Crystal record: Ba2OsAs2 (I4/mmm)

Ba2OsAs2 was modelled from Ba2RuN2 (I4/mmm) by replacing Ru by Os, then replacing N by As.

Method
PBEsol: plane-wave DFT (VASP), gave the structure
MACE-MPA-0: machine-learned potential, relaxed for itself

Computing times, on virtual CPUs of a shared AMD EPYC server
Method | k-points | One run
PBEsol (VASP) | 9×9×9 | not given
r2SCAN (GPAW) | 9×9×9 | 47 min on 8 CPUs
MACE-MPA-0 | n/a | under 1 s on 1 CPU
One run is the wall time to compute the 5-atom cell from scratch, at fixed geometry with those k-points, plus any analysis of its bands, orbitals and charges, which differs between methods.

A machine-learned potential finds that this structure, once disturbed, distorts and gains at least 261 meV per atom. The density of states is a broadened average over interpolated bands, and can be 20% or more from the value at the Fermi level itself. The spins were started parallel, and another order may lie lower.

Structure
The crystal is tetragonal, I4/mmm (No. 139), with a = 4.581 Å, c = 14.502 Å. Its sites are As 4e (0, 0, 0.1592); Os 2a (0, 0, 0); Ba 4e (0, 0, 0.3812).

Properties
Method | Formation energy (eV/atom) | Spin moment per atom (μB) | Volume per atom (Å³) | Density of states at E_F (states/eV per atom)
PBEsol | −0.223 | 0.05 | 30.43 | 0.50
MACE-MPA-0 | −0.302 | n/a | 33.21 | n/a

It has no band gap in PBEsol, and the states at the Fermi level are mainly Os d. The hybrid HSE06 in the program VASP has no result, as it failed a test of convergence.

Stability
At 0 K, MACE-MPA-0 finds almost no stiffness against one strain.